Relaxed structures: TiSnSe

Films of TiSnSe with (11-20) faces were cut to different thicknesses. Each has the bulk's composition, and bare surfaces. Indices refer to the conventional cell of the ordered crystal (P3m1). The in-plane lattice was held at the bulk's, and all atoms relaxed.

The (11-20) surface of TiSnSe (P3m1), 5.0 Å film, relaxed in PBEsol:
9
Lattice="6.304 0 0 0 5.7886 0 0 0 16.3421" pbc="T T F"
Se 5.272 2.798 5.806
Sn 2.959 1.479 6.539
Ti 4.041 4.617 6.922
Ti 5.54 2.121 8.171
Sn 1.742 3.524 8.171
Se 5.998 5.511 8.171
Ti 4.041 4.617 9.421
Sn 2.959 1.479 9.803
Se 5.272 2.798 10.536

The (11-20) surface of TiSnSe (P3m1), 6.7 Å film, relaxed in PBEsol:
12
Lattice="6.304 0 0 0 5.7886 0 0 0 18.0131" pbc="T T F"
Se 5.055 2.869 5.885
Sn 2.604 1.753 6.228
Ti 3.922 4.713 7.053
Se 6.137 5.673 7.706
Ti 4.938 1.978 8.278
Sn 2.56 0.38 9.043
Sn 2.56 3.274 8.97
Ti 4.938 4.873 9.735
Se 6.137 2.778 10.307
Ti 3.922 1.819 10.96
Sn 2.604 4.647 11.786
Se 5.055 5.763 12.128

The (11-20) surface of TiSnSe (P3m1), 8.4 Å film, relaxed in PBEsol:
15
Lattice="6.304 0 0 0 5.7886 0 0 0 19.6842" pbc="T T F"
Se 4.891 2.748 5.897
Sn 2.334 1.2 6.555
Ti 4.34 4.9 6.918
Se 6.225 0.04 8.093
Ti 4.664 1.972 8.248
Sn 2.332 3.739 8.249
Sn 2.517 0.816 9.842
Se 0.015 2.894 9.842
Ti 4.632 4.718 9.842
Ti 4.664 1.972 11.436
Sn 2.332 3.739 11.435
Se 6.225 0.04 11.591
Ti 4.34 4.9 12.766
Sn 2.334 1.2 13.129
Se 4.891 2.748 13.787
